Relaxed structures: SnSeTe

Films of SnSeTe with (010) faces were cut to different thicknesses. Each has the bulk's composition, and bare surfaces. Indices refer to the conventional cell of the ordered crystal (Pnma). The in-plane lattice was held at the bulk's, and all atoms relaxed.

The (010) surface of SnSeTe (Pnma), 4.0 Å film, relaxed in PBEsol:
12
Lattice="5.8451 0 0 0 15.9207 0 0 0 15.0124" pbc="T T F"
Se 4.045 3.247 6.276
Se 4.723 11.207 6.276
Sn 1.2 3.016 6.749
Sn 1.722 10.977 6.749
Te 4.157 7.618 7.022
Te 4.611 15.579 7.022
Te 1.234 0.342 7.99
Te 1.688 8.302 7.99
Sn 4.123 4.944 8.263
Sn 4.645 12.904 8.263
Se 1.122 4.714 8.736
Se 1.8 12.674 8.736

The (010) surface of SnSeTe (Pnma), 4.0 Å film, relaxed in r2SCAN:
12
Lattice="6.0419 0 0 0 16.5489 0 0 0 15.0124" pbc="T T F"
Se 3.793 3.408 6.33
Se 5.27 11.683 6.33
Sn 1.057 3.181 6.708
Sn 1.964 11.455 6.708
Te 4.18 7.789 7.026
Te 4.883 16.063 7.026
Te 1.159 0.486 7.987
Te 1.862 8.76 7.987
Sn 4.078 5.093 8.304
Sn 4.985 13.368 8.304
Se 0.772 4.866 8.682
Se 2.249 13.14 8.682

The (010) surface of SnSeTe (Pnma), 6.0 Å film, relaxed in PBEsol:
18
Lattice="5.8451 0 0 0 15.9207 0 0 0 17.0248" pbc="T T F"
Te 2.745 7.103 6.536
Te 0.177 15.063 6.536
Sn 5.447 2.953 6.641
Se 2.765 3.19 6.621
Sn 3.321 10.913 6.641
Se 0.157 11.15 6.621
Te 1.172 0.866 8.512
Se 5.601 4.899 8.512
Sn 2.492 5.04 8.512
Te 1.751 8.827 8.512
Se 3.167 12.86 8.512
Sn 0.431 13.001 8.512
Sn 5.447 2.953 10.383
Se 2.765 3.19 10.404
Sn 3.321 10.913 10.383
Se 0.157 11.15 10.404
Te 2.745 7.103 10.489
Te 0.177 15.063 10.489

The (010) surface of SnSeTe (Pnma), 6.0 Å film, relaxed in r2SCAN:
18
Lattice="6.0419 0 0 0 16.5489 0 0 0 17.0248" pbc="T T F"
Sn 5.988 3.103 6.62
Se 3.438 3.496 6.574
Te 3.198 7.333 6.551
Sn 3.075 11.378 6.62
Se 5.625 11.771 6.574
Te 5.865 15.607 6.551
Te 0.932 0.682 8.512
Se 0.313 4.995 8.512
Sn 2.985 5.227 8.512
Te 2.089 8.956 8.512
Se 2.708 13.27 8.512
Sn 0.036 13.501 8.512
Sn 5.988 3.103 10.405
Sn 3.075 11.378 10.405
Se 3.438 3.496 10.451
Te 3.198 7.333 10.474
Se 5.625 11.771 10.451
Te 5.865 15.607 10.474

The (010) surface of SnSeTe (Pnma), 8.0 Å film, relaxed in PBEsol:
24
Lattice="5.8451 0 0 0 15.9207 0 0 0 19.0372" pbc="T T F"
Sn 1.023 3.882 6.361
Sn 1.9 11.842 6.361
Se 3.816 4.147 6.592
Se 4.952 12.107 6.592
Te 4.189 0.37 7.694
Te 1.017 1.131 7.66
Te 4.578 8.33 7.694
Te 1.906 9.091 7.66
Sn 4.248 5.522 8.727
Sn 4.519 13.482 8.727
Se 1.043 5.048 8.787
Se 1.88 13.008 8.787
Sn 1.326 2.439 10.31
Se 3.965 2.913 10.25
Sn 1.597 10.399 10.31
Se 4.802 10.873 10.25
Te 1.267 7.59 11.344
Te 1.656 15.551 11.344
Te 3.939 6.83 11.378
Te 4.828 14.79 11.378
Se 0.893 3.814 12.446
Se 2.029 11.774 12.446
Sn 3.945 4.078 12.676
Sn 4.822 12.039 12.676
